Relaxed structures: La2YNi

Films of La2YNi were cut with (001), (100) or (110) faces. Each has the bulk's composition, and bare surfaces. Indices refer to the conventional cell of the ordered crystal (Pnma). The in-plane lattice was held at the bulk's, and all atoms relaxed.

The (001) surface of La2YNi (Pnma), 9.4 Å film, relaxed in PBEsol:
24
Lattice="6.9295 0 0 0 10.0276 0 0 0 21.5386" pbc="T T F"
La 5.749 5.595 7.028
La 5.749 9.446 7.028
Y 3.589 2.507 7.309
Ni 0.424 7.521 7.548
La 2.337 5.676 8.117
La 2.337 9.365 8.117
Y 0.26 2.507 8.516
Ni 4.504 7.521 8.628
Ni 2.638 2.507 9.777
La 4.713 0.628 10.197
La 4.713 4.386 10.197
Y 6.727 7.521 10.244
La 1.248 0.628 11.342
La 1.248 4.386 11.342
Y 3.262 7.521 11.295
Ni 6.103 2.507 11.762
Ni 1.039 7.521 12.911
Y 3.725 2.507 13.023
La 5.802 5.676 13.422
La 5.802 9.365 13.422
Ni 3.888 7.521 13.991
Y 0.124 2.507 14.23
La 2.285 5.595 14.511
La 2.285 9.446 14.511

The (100) surface of La2YNi (Pnma), 10.4 Å film, relaxed in PBEsol:
24
Lattice="10.0276 0 0 0 6.2896 0 0 0 22.2942" pbc="T T F"
La 0.48 2.144 6.487
La 4.533 2.144 6.487
Ni 7.521 3.294 7.014
Y 2.507 5.269 7.552
Y 7.521 0.963 8.125
Ni 2.507 2.577 8.24
La 5.74 4.196 8.912
La 9.301 4.196 8.912
La 0.661 1.021 9.844
La 4.353 1.021 9.844
Ni 7.521 5.757 10.4
Y 2.507 4.097 10.729
Y 7.521 2.193 11.565
Ni 2.507 0.533 11.894
La 5.674 5.269 12.451
La 9.367 5.269 12.451
La 0.726 2.094 13.382
La 4.287 2.094 13.382
Ni 7.521 3.713 14.054
Y 2.507 5.326 14.169
Y 7.521 1.021 14.742
Ni 2.507 2.995 15.28
La 5.494 4.145 15.807
La 9.547 4.145 15.807

The (110) surface of La2YNi (Pnma), 8.6 Å film, relaxed in PBEsol:
24
Lattice="6.2896 0 0 0 12.189 0 0 0 20.375" pbc="T T F"
La 1.673 5.58 6.937
La 5.328 0.063 7.126
La 4.757 4.357 7.096
La 2.068 9.855 7.117
Y 2.082 2.016 7.224
Y 5.309 7.81 7.449
Ni 2.819 7.57 8.334
Ni 6.122 2.345 8.432
Ni 3.051 11.976 8.438
La 4.291 10.01 9.996
Y 0.963 0.171 10.113
La 0.997 4.332 10.105
La 4.142 1.947 10.27
Y 4.108 6.108 10.262
La 1.147 8.458 10.379
Ni 2.977 3.934 11.943
Ni 6.196 6.492 11.937
Ni 5.964 10.898 12.041
Y 2.164 10.659 12.926
Y 5.227 4.263 13.151
La 2.184 6.217 13.249
La 1.612 1.922 13.279
La 5.213 8.613 13.258
La 4.818 0.7 13.439
